Crystal record: Hf4Ta4MnFe7 (P-43m)

This crystal was built from HfTaMn2 (Fm-3m) by replacing 87.5% of the Mn by Ru in an ordered pattern, then replacing Ru by Fe.

Our DFT code relaxed the cell in PBEsol, with our DFT code's soft PAW datasets, plane waves to 420 eV, Gaussian smearing of 0.1 eV. That geometry also served for the hybrid HSE06 (our DFT code) and r2SCAN+SOC (VASP).

Computing times, on virtual CPUs of a shared AMD EPYC server
Method | k-points | One run
PBEsol (our DFT code) | 5×5×5 | 96 s on 1 CPU
r2SCAN+SOC (VASP) | 5×5×5 | not given
r2SCAN (VASP) | 5×5×5 | not given
OFR2 (VASP) | 5×5×5 | not given
HSE06 (our DFT code) | 5×5×5 | 3 min on 16 CPUs
One run is the wall time to compute the 16-atom cell from scratch, at fixed geometry with those k-points, plus any analysis of its bands, orbitals and charges, which differs between methods.

The formation energy's elemental references include antiferromagnetic fcc Mn. HSE06 tends to make a metal's bands too wide and its moments too large, so a GGA is often nearer to measurement. The density of states is a broadened average over interpolated bands, and can be 20% or more from the value at the Fermi level itself. The spins were started parallel, and another order may lie lower.

data_Hf4Ta4MnFe7
_symmetry_space_group_name_H-M 'P-43m'
_symmetry_Int_Tables_number 215
_cell_length_a 6.118
_cell_length_b 6.118
_cell_length_c 6.118
_cell_angle_alpha 90
_cell_angle_beta 90
_cell_angle_gamma 90
loop_
_atom_site_label
_atom_site_fract_x
_atom_site_fract_y
_atom_site_fract_z
Fe1 0 0.5 0.5
Mn1 0 0 0
Fe2 0 0 0.5
Fe3 0.5 0.5 0.5
Hf1 0.2506 0.2506 0.2506
Ta1 0.2495 0.2495 0.7505

Property | PBEsol | HSE06 | r2SCAN+SOC
Formation energy (eV/atom) | −0.256 | n/a | n/a
Spin moment per atom (μB) | 0.17 | 0.22 | 0.21
Volume per atom (Å³) | 14.31 | n/a | n/a
Bulk modulus (GPa) | 214 | n/a | n/a
Density of states within 0.4 eV of E_F (states/eV per atom) | 0.69 | 0.35 | 0.54

It has no band gap in PBEsol. It has none in HSE06 either. r2SCAN in the program VASP disagrees on the formation energy, giving −0.091 eV/atom.

At 0 K, PBEsol finds no imaginary vibration at the zone centre.